Relaxed structures: RuRh7

One point defect at a time was put into RuRh7: Ru vacancy; Rh vacancy (next to 12 Rh); Rh vacancy (next to 10 Rh and 2 Ru). The perfect cell has 32 atoms. Its lattice was held, and the atoms relaxed.

RuRh7 (Fm-3m), relaxed in PBEsol:
{"group": "Fm-3m", "cell": {"a": 7.556}, "sites": [["Rh", "4b", 0, 0, 0.5], ["Rh", "24d", 0, 0.25, 0.25], ["Ru", "4a", 0, 0, 0]]}

A neutral Ru vacancy in RuRh7 (Fm-3m), 32-atom cell, relaxed in r2SCAN:
{"group": "Pm-3m", "cell": {"a": 7.595}, "sites": [["Rh", "1b", 0.5, 0.5, 0.5], ["Rh", "3d", 0, 0, 0.5], ["Rh", "12i", 0, 0.2497, 0.2497], ["Rh", "12j", 0.25, 0.25, 0.5], ["Ru", "3c", 0, 0.5, 0.5]]}

A neutral Ru vacancy in RuRh7 (Fm-3m), 32-atom cell, relaxed in PBEsol:
{"group": "Pm-3m", "cell": {"a": 7.556}, "sites": [["Rh", "1b", 0.5, 0.5, 0.5], ["Rh", "3d", 0, 0, 0.5], ["Rh", "12i", 0, 0.2496, 0.2496], ["Rh", "12j", 0.25, 0.25, 0.5], ["Ru", "3c", 0, 0.5, 0.5]]}

A neutral Rh vacancy (next to 12 Rh) in RuRh7 (Fm-3m), 32-atom cell, relaxed in r2SCAN:
{"group": "Pm-3m", "cell": {"a": 7.595}, "sites": [["Rh", "3d", 0, 0, 0.5], ["Rh", "12i", 0, 0.2501, 0.2501], ["Rh", "12j", 0.2517, 0.2517, 0.5], ["Ru", "1a", 0, 0, 0], ["Ru", "3c", 0, 0.5, 0.5]]}

A neutral Rh vacancy (next to 12 Rh) in RuRh7 (Fm-3m), 32-atom cell, relaxed in PBEsol:
{"group": "Pm-3m", "cell": {"a": 7.556}, "sites": [["Rh", "3d", 0, 0, 0.5], ["Rh", "12i", 0, 0.2501, 0.2501], ["Rh", "12j", 0.2517, 0.2517, 0.5], ["Ru", "1a", 0, 0, 0], ["Ru", "3c", 0, 0.5, 0.5]]}

A neutral Rh vacancy (next to 10 Rh and 2 Ru) in RuRh7 (Fm-3m), 32-atom cell, relaxed in r2SCAN:
{"group": "Cmmm", "cell": {"a": 10.74, "b": 10.74, "c": 7.595}, "sites": [["Rh", "2b", 0, 0.5, 0], ["Rh", "2c", 0, 0.5, 0.5], ["Rh", "2d", 0, 0, 0.5], ["Rh", "4e", 0.25, 0.25, 0], ["Rh", "4f", 0.25, 0.25, 0.5], ["Rh", "4g", 0.2473, 0, 0], ["Rh", "4j", 0, 0.2498, 0.5], ["Rh", "16r", 0.1238, 0.1248, 0.2481], ["Rh", "16r", 0.1253, 0.3753, 0.2506], ["Ru", "4h", 0.25, 0, 0.5], ["Ru", "4i", 0, 0.2489, 0]]}

A neutral Rh vacancy (next to 10 Rh and 2 Ru) in RuRh7 (Fm-3m), 32-atom cell, relaxed in PBEsol:
{"group": "Cmmm", "cell": {"a": 10.686, "b": 10.686, "c": 7.556}, "sites": [["Rh", "2b", 0, 0.5, 0], ["Rh", "2c", 0, 0.5, 0.5], ["Rh", "2d", 0, 0, 0.5], ["Rh", "4e", 0.25, 0.25, 0], ["Rh", "4f", 0.25, 0.25, 0.5], ["Rh", "4g", 0.2474, 0, 0], ["Rh", "4j", 0, 0.2498, 0.5], ["Rh", "16r", 0.1239, 0.1248, 0.2482], ["Rh", "16r", 0.1253, 0.3752, 0.2505], ["Ru", "4h", 0.25, 0, 0.5], ["Ru", "4i", 0, 0.2487, 0]]}
